Relaxed structures: ZrO2

The amount of N in ZrO2 was varied, by putting it in place of one O atom (4-fold site) in cells of 24 and 12 atoms. In each cell the atoms and the lattice relaxed.

N substituting for O (4-fold site) in ZrO2 (P21/c), 6.25% N, spin-polarized, relaxed in PBE (VASP):
24
Lattice="4.2652 -0.0154 5.3088 -5.1721 5.2967 0.0143 -5.1511 -5.276 0.0278" pbc="T T T"
O -2.335 1.339 0.144
N -7.498 1.314 0.186
O -5.648 -0.9 0.819
O -0.476 -0.899 0.792
Zr -3.944 0.252 1.126
Zr -9.067 0.245 1.216
Zr -1.708 -2.367 1.546
Zr -1.679 2.865 1.54
O -5.165 1.758 1.844
O -5.124 -3.546 1.889
O -3.282 -1.265 2.546
O -3.25 4.008 2.556
O -2.77 -4.001 2.849
O -2.823 1.296 2.777
O -0.921 -1.731 3.461
O -0.92 3.55 3.465
Zr -4.372 -2.892 3.821
Zr -4.381 2.469 3.756
Zr -2.188 -0.224 4.211
Zr 3.064 -0.248 4.208
O -5.501 0.925 4.548
O -0.431 0.889 4.51
O -3.721 -1.42 5.223
O 1.441 -1.355 5.181

N substituting for O (4-fold site) in ZrO2 (P21/c), 12.5% N, spin-polarized, relaxed in PBE (VASP):
12
Lattice="5.1895 -0.0199 0.0045 -0.02 5.2841 0.0022 -0.875 0.0056 5.3563" pbc="T T T"
N 2.91 1.249 0.227
O 4.683 4.362 0.77
Zr 1.226 0.241 1.161
Zr 3.474 2.889 1.546
O 0.019 1.75 1.852
O 1.906 4.025 2.547
O 2.368 1.303 2.858
O 4.276 3.559 3.461
Zr 0.754 2.444 3.766
Zr 3.03 5.056 4.236
O -0.339 0.904 4.538
O 1.461 3.836 5.215
